Relaxed structures: Hf3ZrN4

Biaxial strain was applied to Hf3ZrN4 in the (10-10) plane. Positive strain is tensile. Indices refer to the conventional cell of the ordered crystal (R-3m). On the cubic axes of the simpler crystal in which Zr and Hf aren't told apart, (10-10) is of the type {211}. The atoms and the rest of the lattice relaxed, so that the only stress is the imposed one.

Hf3ZrN4 (R-3m), +1% biaxial strain in the (10-10) plane, relaxed in PBE (VASP):
{"group": "C2/m", "cell": {"a": 5.525, "b": 3.246, "c": 10.792, "beta": 99.57}, "sites": [["Hf", "2a", 0, 0, 0], ["Hf", "4i", 0.2497, 0.5, 0.2494], ["N", "4i", 0.1227, 0, 0.3684], ["N", "4i", 0.1252, 0.5, 0.8755], ["Zr", "2d", 0, 0.5, 0.5]]}

Hf3ZrN4 (R-3m), +2% biaxial strain in the (10-10) plane, relaxed in PBE (VASP):
{"group": "C2/m", "cell": {"a": 5.488, "b": 3.278, "c": 10.888, "beta": 99.22}, "sites": [["Hf", "2a", 0, 0, 0], ["Hf", "4i", 0.2494, 0.5, 0.2494], ["N", "4i", 0.1225, 0, 0.368], ["N", "4i", 0.1253, 0.5, 0.8755], ["Zr", "2d", 0, 0.5, 0.5]]}

Hf3ZrN4 (R-3m), +3% biaxial strain in the (10-10) plane, relaxed in PBE (VASP):
{"group": "C2/m", "cell": {"a": 5.453, "b": 3.31, "c": 10.986, "beta": 98.93}, "sites": [["Hf", "2a", 0, 0, 0], ["Hf", "4i", 0.2491, 0.5, 0.2494], ["N", "4i", 0.1224, 0, 0.3675], ["N", "4i", 0.1254, 0.5, 0.8755], ["Zr", "2d", 0, 0.5, 0.5]]}

Hf3ZrN4 (R-3m), +3% biaxial strain in the (10-10) plane, other dimensions held, relaxed in PBE (VASP):
{"group": "C2/m", "cell": {"a": 5.566, "b": 3.31, "c": 11.01, "beta": 99.7}, "sites": [["Hf", "2a", 0, 0, 0], ["Hf", "4i", 0.2495, 0.5, 0.2494], ["N", "4i", 0.1224, 0, 0.3672], ["N", "4i", 0.1253, 0.5, 0.8756], ["Zr", "2d", 0, 0.5, 0.5]]}
